Relaxed structures: WSn2S6

A uniaxial stress strained WSn2S6 along [010]. Positive strain is tensile. Indices refer to the conventional cell of the ordered crystal (C2/m). On the hexagonal axes of the simpler crystal in which Sn and W aren't told apart, [010] is of the type <11-20>. The atoms and the rest of the lattice relaxed, so that the only stress is the imposed one.

WSn2S6 (C2/m), -2% uniaxial strain along [010], relaxed in r2SCAN+rVV10 (VASP):
{"group": "C2/m", "cell": {"a": 16.168, "b": 3.456, "c": 7.255, "beta": 101.85}, "sites": [["S", "4i", 0.0007, 0.5, 0.2394], ["S", "4i", 0.1511, 0, 0.072], ["S", "4i", 0.1707, 0, 0.5974], ["Sn", "4i", 0.1653, 0.5, 0.3412], ["W", "2a", 0, 0, 0]]}

WSn2S6 (C2/m), -2% uniaxial strain along [010], relaxed in rev-vdW-DF2 (VASP):
{"group": "C2/m", "cell": {"a": 16.187, "b": 3.463, "c": 7.205, "beta": 100.76}, "sites": [["S", "4i", 0, 0.5, 0.7591], ["S", "4i", 0.1505, 0, 0.0632], ["S", "4i", 0.1696, 0, 0.6019], ["Sn", "4i", 0.1662, 0.5, 0.3401], ["W", "2a", 0, 0, 0]]}

WSn2S6 (C2/m), -1% uniaxial strain along [010], relaxed in r2SCAN+rVV10 (VASP):
{"group": "C2/m", "cell": {"a": 16.12, "b": 3.491, "c": 7.253, "beta": 101.79}, "sites": [["S", "4i", 0.0004, 0.5, 0.2383], ["S", "4i", 0.1511, 0, 0.0731], ["S", "4i", 0.1706, 0, 0.5968], ["Sn", "4i", 0.165, 0.5, 0.3418], ["W", "2a", 0, 0, 0]]}

WSn2S6 (C2/m), -1% uniaxial strain along [010], relaxed in rev-vdW-DF2 (VASP):
{"group": "C2/m", "cell": {"a": 16.137, "b": 3.498, "c": 7.205, "beta": 100.7}, "sites": [["S", "4i", 0.0004, 0.5, 0.7603], ["S", "4i", 0.1505, 0, 0.0645], ["S", "4i", 0.1695, 0, 0.6014], ["Sn", "4i", 0.1657, 0.5, 0.341], ["W", "2a", 0, 0, 0]]}

WSn2S6 (C2/m), +1% uniaxial strain along [010], relaxed in r2SCAN+rVV10 (VASP):
{"group": "C2/m", "cell": {"a": 16.013, "b": 3.562, "c": 7.247, "beta": 101.65}, "sites": [["S", "4i", 0.0001, 0.5, 0.764], ["S", "4i", 0.1512, 0, 0.0749], ["S", "4i", 0.1701, 0, 0.5949], ["Sn", "4i", 0.1646, 0.5, 0.3425], ["W", "2a", 0, 0, 0]]}

WSn2S6 (C2/m), +1% uniaxial strain along [010], relaxed in rev-vdW-DF2 (VASP):
{"group": "C2/m", "cell": {"a": 16.033, "b": 3.569, "c": 7.207, "beta": 100.64}, "sites": [["S", "4i", 0.0011, 0.5, 0.7628], ["S", "4i", 0.1505, 0, 0.0671], ["S", "4i", 0.1692, 0, 0.5996], ["Sn", "4i", 0.165, 0.5, 0.3425], ["W", "2a", 0, 0, 0]]}

WSn2S6 (C2/m), +2% uniaxial strain along [010], relaxed in r2SCAN+rVV10 (VASP):
{"group": "C2/m", "cell": {"a": 15.959, "b": 3.597, "c": 7.244, "beta": 101.59}, "sites": [["S", "4i", 0.0004, 0.5, 0.7652], ["S", "4i", 0.1513, 0, 0.0756], ["S", "4i", 0.1698, 0, 0.5938], ["Sn", "4i", 0.1644, 0.5, 0.3427], ["W", "2a", 0, 0, 0]]}

WSn2S6 (C2/m), +2% uniaxial strain along [010], relaxed in rev-vdW-DF2 (VASP):
{"group": "C2/m", "cell": {"a": 15.978, "b": 3.604, "c": 7.208, "beta": 100.61}, "sites": [["S", "4i", 0.0014, 0.5, 0.7641], ["S", "4i", 0.1507, 0, 0.0682], ["S", "4i", 0.1688, 0, 0.5984], ["Sn", "4i", 0.1648, 0.5, 0.3428], ["W", "2a", 0, 0, 0]]}

WSn2S6 (C2/m), +2% uniaxial strain along [010], other dimensions held, relaxed in r2SCAN+rVV10 (VASP):
{"group": "C2/m", "cell": {"a": 16.072, "b": 3.597, "c": 7.252, "beta": 101.76}, "sites": [["S", "4i", 0.0002, 0.5, 0.2349], ["S", "4i", 0.1504, 0, 0.0756], ["S", "4i", 0.1706, 0, 0.5942], ["Sn", "4i", 0.1644, 0.5, 0.3429], ["W", "2a", 0, 0, 0]]}

WSn2S6 (C2/m), +2% uniaxial strain along [010], other dimensions held, relaxed in rev-vdW-DF2 (VASP):
{"group": "C2/m", "cell": {"a": 16.088, "b": 3.604, "c": 7.207, "beta": 100.68}, "sites": [["S", "4i", 0.0009, 0.5, 0.7637], ["S", "4i", 0.1498, 0, 0.0679], ["S", "4i", 0.1697, 0, 0.5992], ["Sn", "4i", 0.1647, 0.5, 0.3431], ["W", "2a", 0, 0, 0]]}
